Crystal record: Sn3Se2Te4 (P3m1)

This crystal was built from Ti3Se2Te4 (P3m1; itself made from Ti3S4Se2 by substitution) by replacing Ti by Sn.

How was it computed?
VASP relaxed the cell in PBE+D3(BJ), with PBE PAW potentials (Se, Sn_d, Te), a 450 eV cutoff, Gaussian smearing of 0.1 eV. That geometry also served for r2SCAN+rVV10 (VASP).

Computing times, on virtual CPUs of a shared server
Method | k-points | One run
PBE+D3(BJ) (VASP) | 10×10×2 | 3 min on 2 CPUs
r2SCAN+rVV10 (VASP) | 10×10×2 | 11 min on 2 CPUs
One run is the wall time to compute the 9-atom cell from scratch, at fixed geometry with those k-points, plus any analysis of its bands, orbitals and charges, which differs between methods.

The cell's proportions changed by 29% as it relaxed. The density of states is a broadened average over interpolated bands, and can be 20% or more from the value at the Fermi level itself.

Where are the atoms?
The crystal is trigonal (P3m1). Its primitive cell in extended XYZ format, in Å:
9
Lattice="2.0886 3.6176 0 2.0886 -3.6176 0 0 0 -16.7721" pbc="T T T"
Sn 2.089 1.206 -0.187
Sn 2.089 1.206 -11.077
Sn 2.089 1.206 -5.641
Se 2.089 -1.206 -7.215
Se 2.089 -1.206 -1.719
Te 0 0 -15.141
Te 0 0 -9.318
Te 0 0 -3.893
Te 2.089 -1.206 -12.897

What does the calculation predict?
Property | PBE+D3(BJ) | r2SCAN+rVV10
Formation energy (eV/atom) | −0.190 | n/a
Volume per atom (Å³) | 28.16 | n/a
Density of states at E_F (states/eV per atom) | 0.53 | 0.47

It has no band gap in PBE+D3(BJ), and the states at the Fermi level are mainly Te p and Se p.